Relaxed structures: MgSc3Fe2

Films of MgSc3Fe2 were cut with (110) or (101) faces. Each has the bulk's composition, and bare surfaces. Indices refer to the conventional cell of the ordered crystal (P4/mmm). The in-plane lattice was held at the bulk's, and all atoms relaxed.

MgSc3Fe2 (P4/mmm), relaxed in PBEsol:
{"group": "P4/mmm", "cell": {"a": 3.108, "c": 10.754}, "sites": [["Fe", "2h", 0.5, 0.5, 0.1471], ["Mg", "1d", 0.5, 0.5, 0.5], ["Sc", "1a", 0, 0, 0], ["Sc", "2g", 0, 0, 0.2767]]}

The (110) surface of MgSc3Fe2 (P4/mmm), 11.0 Å film, spin-polarized, relaxed in r2SCAN:
30
Lattice="10.7611 0 0 0 4.4563 0 0 0 21.7916" pbc="T T F"
Sc 0 2.228 5.999
Sc 3.168 2.228 6.093
Sc 7.593 2.228 6.093
Mg 5.381 0 6.273
Fe 1.529 0 6.672
Fe 9.232 0 6.672
Fe 1.616 2.228 8.189
Fe 9.145 2.228 8.189
Mg 5.381 2.228 8.497
Sc 3.212 0 8.639
Sc 7.549 0 8.639
Sc 0 0 8.823
Fe 1.694 0 10.896
Mg 5.381 0 10.896
Fe 9.067 0 10.896
Sc 0 2.228 10.896
Sc 3.047 2.228 10.896
Sc 7.714 2.228 10.896
Sc 0 0 12.968
Sc 3.212 0 13.153
Sc 7.549 0 13.153
Mg 5.381 2.228 13.295
Fe 1.616 2.228 13.603
Fe 9.145 2.228 13.603
Fe 1.529 0 15.119
Fe 9.232 0 15.119
Mg 5.381 0 15.519
Sc 3.168 2.228 15.699
Sc 7.593 2.228 15.699
Sc 0 2.228 15.793

The (110) surface of MgSc3Fe2 (P4/mmm), 11.0 Å film, spin-polarized, relaxed in PBEsol:
30
Lattice="10.7542 0 0 0 4.3958 0 0 0 21.7916" pbc="T T F"
Sc 0 2.198 6.291
Mg 5.377 0 6.406
Sc 2.962 2.198 6.395
Sc 7.792 2.198 6.395
Fe 1.347 0 6.784
Fe 9.408 0 6.784
Fe 1.617 2.198 8.509
Fe 9.138 2.198 8.509
Mg 5.377 2.198 8.594
Sc 3.083 0 8.696
Sc 7.671 0 8.696
Sc 0 0 8.863
Fe 1.663 0 10.896
Mg 5.377 0 10.896
Fe 9.091 0 10.896
Sc 0 2.198 10.896
Sc 3.003 2.198 10.896
Sc 7.751 2.198 10.896
Sc 0 0 12.929
Sc 3.083 0 13.095
Sc 7.671 0 13.095
Mg 5.377 2.198 13.198
Fe 1.617 2.198 13.283
Fe 9.138 2.198 13.283
Fe 1.347 0 15.007
Fe 9.408 0 15.007
Mg 5.377 0 15.386
Sc 2.962 2.198 15.397
Sc 7.792 2.198 15.397
Sc 0 2.198 15.501

The (101) surface of MgSc3Fe2 (P4/mmm), 11.9 Å film, spin-polarized, relaxed in r2SCAN:
24
Lattice="11.2129 0 0 0 3.1511 0 0 0 24.0659" pbc="T T F"
Sc 7.495 0 6.466
Fe 1.55 1.576 6.725
Mg 4.717 1.576 6.894
Sc 10.482 0 7.275
Fe 8.424 1.576 8.229
Sc 2.598 0 8.52
Fe 0.453 1.576 9.011
Sc 6.495 0 9.404
Sc 9.481 0 10.258
Mg 4.053 1.576 10.678
Sc 1.176 0 11.253
Fe 7.582 1.576 11.535
Fe 10.522 1.576 12.531
Sc 5.715 0 12.813
Mg 2.837 1.576 13.388
Sc 8.623 0 13.807
Sc 0.396 0 14.662
Fe 6.437 1.576 15.055
Sc 4.292 0 15.546
Fe 9.679 1.576 15.837
Sc 7.621 0 16.791
Mg 2.174 1.576 17.172
Fe 5.34 1.576 17.341
Sc 10.609 0 17.6

The (101) surface of MgSc3Fe2 (P4/mmm), 11.9 Å film, spin-polarized, relaxed in PBEsol:
24
Lattice="11.1944 0 0 0 3.1083 0 0 0 24.0659" pbc="T T F"
Fe 1.486 1.554 6.799
Sc 7.545 0 6.856
Mg 4.526 1.554 7.206
Sc 10.536 0 7.621
Fe 8.445 1.554 8.523
Sc 2.21 0 8.63
Fe 0.258 1.554 9.462
Sc 6.549 0 9.631
Sc 9.445 0 10.541
Mg 3.951 1.554 10.609
Sc 1.1 0 11.423
Fe 7.492 1.554 11.533
Fe 10.582 1.554 12.533
Sc 5.779 0 12.643
Sc 8.629 0 13.525
Mg 2.928 1.554 13.456
Sc 0.33 0 14.435
Fe 6.621 1.554 14.604
Sc 4.669 0 15.435
Fe 9.629 1.554 15.543
Sc 7.538 0 16.445
Mg 2.353 1.554 16.86
Sc 10.529 0 17.21
Fe 5.394 1.554 17.267
